Relaxed structures: ScAsSe

In ScAsSe, one Se atom in 8 was replaced by N or I. All runs used one cell of 24 atoms, in which the atoms and the lattice relaxed.

ScAsSe (Pnma), relaxed in r2SCAN (our DFT code):
{"group": "Pnma", "cell": {"a": 6.941, "b": 3.717, "c": 9.209}, "sites": [["As", "4c", 0.1069, 0.25, 0.4592], ["Sc", "4c", 0.2228, 0.25, 0.1639], ["Se", "4c", 0.076, 0.25, 0.8462]]}

ScAsSe (Pnma), relaxed in PBEsol (our DFT code):
{"group": "Pnma", "cell": {"a": 6.855, "b": 3.684, "c": 9.047}, "sites": [["As", "4c", 0.11, 0.75, 0.458], ["Sc", "4c", 0.2235, 0.75, 0.1621], ["Se", "4c", 0.0784, 0.75, 0.8479]]}

ScAsSe (Pnma), relaxed in BEEF-vdW (VASP):
{"group": "Pnma", "cell": {"a": 6.976, "b": 3.747, "c": 9.315}, "sites": [["As", "4c", 0.1093, 0.25, 0.4588], ["Sc", "4c", 0.226, 0.25, 0.1643], ["Se", "4c", 0.074, 0.25, 0.8453]]}

N substituting for Se in ScAsSe (Pnma), 1 in 8, relaxed in r2SCAN (our DFT code):
24
Lattice="0 -7.1742 0 6.6856 -3.5871 0.0942 0.1229 3.5871 10.2426" pbc="T T T"
As 2.554 -8.072 0.359
As 2.554 -4.483 0.359
Se 0.229 -6.277 1.72
Se 0.34 -2.69 1.828
Sc 4.777 -7.809 2.156
Sc 4.777 -4.746 2.156
N 3.467 -6.277 2.911
Sc 1.831 -4.711 3.168
Sc 1.831 -0.669 3.168
Se 3.666 -2.69 3.514
As 6.034 -8.017 4.866
As 6.034 -4.537 4.866
As 0.852 0.897 5.441
As 0.891 -2.69 5.549
Se 3.152 -4.497 6.86
Se 3.152 -0.883 6.86
Sc 5.193 -6.277 7.131
Sc 5.188 -2.69 7.069
Sc 1.829 -2.69 8.409
Sc 1.87 0.897 8.459
Se 6.493 -4.468 8.641
Se 6.493 -0.912 8.641
As 4.245 -2.69 9.933
As 4.251 0.897 9.976

N substituting for Se in ScAsSe (Pnma), 1 in 8, relaxed in PBEsol (our DFT code) (doubtful: it relaxed to a cell whose proportions differ from the given one's by over 8%):
24
Lattice="0 -7.1709 0 6.6796 -3.5855 0.0698 0.0968 3.5855 9.4372" pbc="T T T"
As 2.523 -8.063 0.381
As 2.523 -4.486 0.381
Se 0.454 -6.275 1.474
Se 0.502 -2.689 1.574
Sc 4.897 -7.82 1.865
Sc 4.897 -4.729 1.865
N 3.62 -6.275 2.763
Sc 2.035 -4.714 3.112
Sc 2.035 -0.665 3.112
Se 3.877 -2.689 3.354
As 6.01 -8.007 4.414
As 6.01 -4.542 4.414
As 0.914 -2.689 5.102
As 0.811 0.896 5.091
Se 2.962 -4.523 6.202
Se 2.962 -0.855 6.202
Sc 4.979 -2.689 6.348
Sc 5.044 -6.275 6.449
Sc 1.631 -2.689 7.832
Sc 1.655 0.896 7.891
Se 6.293 -4.461 8.014
Se 6.293 -0.917 8.014
As 4.176 -2.689 9.057
As 4.213 0.896 9.171

N substituting for Se in ScAsSe (Pnma), 1 in 8, relaxed in BEEF-vdW (VASP):
24
Lattice="0 -7.228 0 6.7279 -3.614 0.1199 0.1604 3.614 10.4313" pbc="T T T"
As 2.545 -8.134 0.368
As 2.545 -4.516 0.368
Se 0.198 -6.325 1.774
Se 0.307 -2.711 1.876
Sc 4.766 -7.86 2.188
Sc 4.766 -4.789 2.188
N 3.46 -6.325 2.952
Sc 1.816 -4.755 3.213
Sc 1.816 -0.666 3.213
Se 3.661 -2.711 3.569
As 6.08 -8.076 4.978
As 6.08 -4.573 4.978
As 0.899 0.904 5.541
As 0.929 -2.711 5.659
Se 3.235 -4.528 7.022
Se 3.235 -0.893 7.022
Sc 5.293 -2.711 7.231
Sc 5.288 -6.325 7.302
Sc 1.913 -2.711 8.581
Sc 1.965 0.904 8.639
Se 6.598 -4.502 8.814
Se 6.598 -0.919 8.814
As 4.326 -2.711 10.136
As 4.342 0.904 10.189

N substituting for Se in ScAsSe (Pnma), 1 in 8, relaxed in HSE06 (our DFT code):
24
Lattice="0 -7.1697 0 6.6779 -3.5849 0.0761 0.0992 3.5849 9.9529" pbc="T T T"
As 2.548 -8.065 0.368
As 2.548 -4.482 0.368
Se 0.347 -6.273 1.604
Se 0.424 -2.689 1.731
Sc 4.824 -7.799 2.072
Sc 4.824 -4.748 2.072
N 3.536 -6.273 2.857
Sc 1.906 -4.707 3.145
Sc 1.906 -0.671 3.145
Se 3.756 -2.689 3.457
As 6.008 -8.012 4.704
As 6.008 -4.535 4.704
As 0.824 0.896 5.315
As 0.893 -2.689 5.384
Se 3.051 -4.504 6.611
Se 3.051 -0.873 6.611
Sc 5.082 -2.689 6.804
Sc 5.12 -6.273 6.873
Sc 1.727 -2.689 8.183
Sc 1.767 0.896 8.235
Se 6.385 -4.462 8.415
Se 6.385 -0.915 8.415
As 4.196 -2.689 9.609
As 4.21 0.896 9.67

I substituting for Se in ScAsSe (Pnma), 1 in 8, relaxed in r2SCAN (our DFT code):
24
Lattice="0 -7.5144 0 7.0164 -3.7572 0.0094 0.0123 3.7572 9.2584" pbc="T T T"
As 2.799 -8.459 0.39
As 2.799 -4.691 0.39
Sc 5.524 -8.538 1.414
Se 0.558 -6.575 1.412
Sc 5.524 -4.612 1.414
Se 0.491 -2.818 1.395
Sc 1.826 -4.581 3.09
Sc 1.826 -1.055 3.09
I 4.001 -6.575 3.246
Se 4.007 -2.818 3.178
As 6.313 -8.492 4.278
As 6.313 -4.658 4.278
As 0.709 -2.818 5.04
As 0.762 0.939 5.026
Se 3.003 -4.69 6.083
Se 3.003 -0.946 6.083
Sc 5.121 -6.575 6.247
Sc 5.066 -2.818 6.157
Sc 1.595 -2.818 7.767
Sc 1.583 0.939 7.756
Se 6.52 -4.696 7.86
Se 6.52 -0.94 7.86
As 4.247 -2.818 8.882
As 4.235 0.939 8.879

I substituting for Se in ScAsSe (Pnma), 1 in 8, relaxed in PBEsol (our DFT code):
24
Lattice="0 -7.4136 0 6.9423 -3.7068 -0.0036 -0.0047 3.7068 9.0869" pbc="T T T"
As 2.743 -8.347 0.389
As 2.743 -4.627 0.389
Sc 5.459 -8.415 1.39
Se 0.568 -6.487 1.373
Sc 5.459 -4.559 1.39
Se 0.502 -2.78 1.353
Sc 1.811 -4.533 3.046
Sc 1.811 -1.028 3.046
Se 3.986 -2.78 3.136
I 3.963 -6.487 3.184
As 6.213 -8.378 4.176
As 6.213 -4.596 4.176
As 0.779 0.927 4.942
As 0.726 -2.78 4.957
Se 2.934 -4.627 5.939
Se 2.934 -0.934 5.939
Sc 5.005 -2.78 6.015
Sc 5.056 -6.487 6.089
Sc 1.554 -2.78 7.635
Sc 1.547 0.927 7.626
Se 6.415 -4.63 7.708
Se 6.415 -0.93 7.708
As 4.213 -2.78 8.7
As 4.202 0.927 8.694

I substituting for Se in ScAsSe (Pnma), 1 in 8, relaxed in BEEF-vdW (VASP):
24
Lattice="0 -7.5365 0 7.0401 -3.7682 0.0333 0.0437 3.7682 9.4639" pbc="T T T"
As 2.782 -8.487 0.403
As 2.782 -4.702 0.403
Se 0.459 -2.826 1.432
Sc 5.505 -8.572 1.475
Se 0.538 -6.594 1.454
Sc 5.505 -4.617 1.475
Sc 1.788 -4.589 3.117
Sc 1.788 -1.063 3.117
Se 4.001 -2.826 3.222
I 3.996 -6.594 3.315
As 6.321 -8.521 4.405
As 6.321 -4.668 4.405
As 0.763 -2.826 5.149
As 0.817 0.942 5.138
Se 3.068 -4.702 6.265
Se 3.068 -0.951 6.265
Sc 5.197 -6.594 6.425
Sc 5.16 -2.826 6.366
Sc 1.671 -2.826 7.932
Sc 1.658 0.942 7.917
Se 6.594 -4.711 8.052
Se 6.594 -0.941 8.052
As 4.317 -2.826 9.101
As 4.311 0.942 9.084

I substituting for Se in ScAsSe (Pnma), 1 in 8, relaxed in HSE06 (our DFT code):
24
Lattice="0 -7.4976 0 7.0019 -3.7488 -0.0007 -0.0009 3.7488 9.1657" pbc="T T T"
As 2.795 -8.441 0.389
As 2.795 -4.68 0.389
Sc 5.527 -8.518 1.39
Se 0.574 -6.56 1.388
Sc 5.527 -4.603 1.39
Se 0.506 -2.812 1.37
Sc 1.836 -4.573 3.074
Sc 1.836 -1.05 3.074
I 4 -6.56 3.213
Se 4.014 -2.812 3.162
As 6.292 -8.47 4.221
As 6.292 -4.651 4.221
As 0.699 -2.812 4.992
As 0.754 0.937 4.975
Se 2.968 -4.68 5.996
Se 2.968 -0.943 5.996
Sc 5.029 -2.812 6.071
Sc 5.089 -6.56 6.166
Sc 1.565 -2.812 7.697
Sc 1.553 0.937 7.685
Se 6.479 -4.685 7.777
Se 6.479 -0.938 7.777
As 4.224 -2.812 8.787
As 4.212 0.937 8.784
